Crystal record: BaAg2Sb2 (I4/mmm)

The starting structure is a calculated one from the Open Quantum Materials Database.

VASP relaxed the cell in r2SCAN, with PBE PAW potentials (Ag, Sb, Ba_sv_GW), a 520 eV cutoff, Gaussian smearing of 0.1 eV. That geometry also served for the hybrid HSE06 (VASP). A copy was also relaxed with PBEsol (VASP) and the machine-learned potential MACE-MPA-0.

Computing times, on virtual CPUs of a shared Intel Xeon server
Method | k-points | One run
r2SCAN (VASP) | 8×8×8 | not given
r2SCAN (GPAW) | 8×8×8 | 3.2 min on 8 CPUs
PBEsol (VASP) | 8×8×8 | not given
SCAN (VASP) | 8×8×8 | not given
TM (VASP) | 8×8×8 | not given
HSE06 (VASP) | 8×8×8 | not given
HSE12s (VASP) | 8×8×8 | not given
MACE-MPA-0 | n/a | under 1 s on 1 CPU
One run is the wall time to compute the 5-atom cell from scratch, at fixed geometry with those k-points, plus any analysis of its bands, orbitals and charges, which differs between methods. HSE06 (VASP) takes its exact exchange from every second k-point along each axis.

A machine-learned potential finds that this structure, once disturbed, distorts and gains at least 18 meV per atom. HSE06 tends to make a metal's bands too wide and its moments too large, so a GGA is often nearer to measurement. The density of states is a broadened average over interpolated bands, and can be 20% or more from the value at the Fermi level itself.

The crystal is tetragonal (I4/mmm). Its primitive cell in fractional coordinates:
a, b, c = 4.826, 4.826, 6.867 Å; α, β, γ = 110.57°, 69.43°, 90°
Ag 0.75 0.75 0.5
Ag 0.25 0.25 0.5
Sb 0.3765 0.6235 0.2469
Sb 0.6235 0.3765 0.7531
Ba 0 0 0

Formation energy (eV/atom): r2SCAN gives −0.560, PBEsol gives −0.492, MACE-MPA-0 gives −0.489
Volume per atom (Å³): r2SCAN gives 27.76, PBEsol gives 26.53, MACE-MPA-0 gives 28.11
Density of states within 0.4 eV of E_F (states/eV per atom): r2SCAN gives 0.34, HSE06 gives 0.27, PBEsol gives 0.38

It has no band gap in r2SCAN. It has none in HSE06 or HSE12s either.

At 0 K, MACE-MPA-0 finds it unstable, with imaginary vibration at the zone centre (down to 42i cm⁻¹).